Nb3Si4C7 (R3m)

Nb3Si4C7 was built from Ti3Si4C7 (R3m; itself made from SiC by substitution) by replacing Ti by Nb.

How was it computed?
VASP relaxed the cell in r2SCAN, with PBE PAW potentials (C, Si, Nb_sv), a 520 eV cutoff, Gaussian smearing of 0.1 eV. A copy was also relaxed with PBEsol (VASP) and the machine-learned potential SevenNet-0.

Computing times, on virtual CPUs of a shared Intel Xeon server
Method | k-points | One run
r2SCAN (VASP) | 11×11×11 | 4.4 min on 12 CPUs
PBEsol (VASP) | 11×11×11 | 2.8 min on 8 CPUs
SevenNet-0 | n/a | under 1 s on 1 CPU
One run is the wall time to compute the 14-atom cell from scratch, at fixed geometry with those k-points, plus any analysis of its bands, orbitals and charges, which differs between methods.

A machine-learned potential finds that this structure, once disturbed, distorts and gains at least 95 meV per atom. The formation energy's elemental references include diamond-cubic C. The density of states is a broadened average over interpolated bands, and can be 20% or more from the value at the Fermi level itself.

What does the calculation predict?
Property | r2SCAN | PBEsol | SevenNet-0
Formation energy (eV/atom) | −0.076 | 0.031 | −0.108
Volume per atom (Å³) | 11.98 | 11.86 | 12.05
Bulk modulus (GPa) | n/a | n/a | 204
Density of states within 0.4 eV of E_F (states/eV per atom) | 0.34 | 0.37 | n/a

It has no band gap in r2SCAN, and the states at the Fermi level are mainly Nb d.

What is known of its stability?
At 0 K, SevenNet-0 finds no imaginary vibration in a supercell of 56 atoms.

Where are the atoms?
The crystal is trigonal (R3m). Its primitive cell in POSCAR format:
Nb3Si4C7
1.0
1.5923 2.758 0
-1.5923 2.758 0
0 -1.8387 19.0954
C Si Nb
7 4 3
Direct
0.1566 0.1566 0.4698
0.2435 0.2435 0.7304
0.3927 0.3927 0.178
0.5334 0.5334 0.6003
0.6829 0.6829 0.0486
0.7798 0.7798 0.3394
0.9636 0.9636 0.8909
0.1899 0.1899 0.5698
0.5671 0.5671 0.7012
0.7159 0.7159 0.1477
0.8129 0.8129 0.4387
0.2815 0.2815 0.8444
0.4304 0.4304 0.2913
0.9999 0.9999 0.9996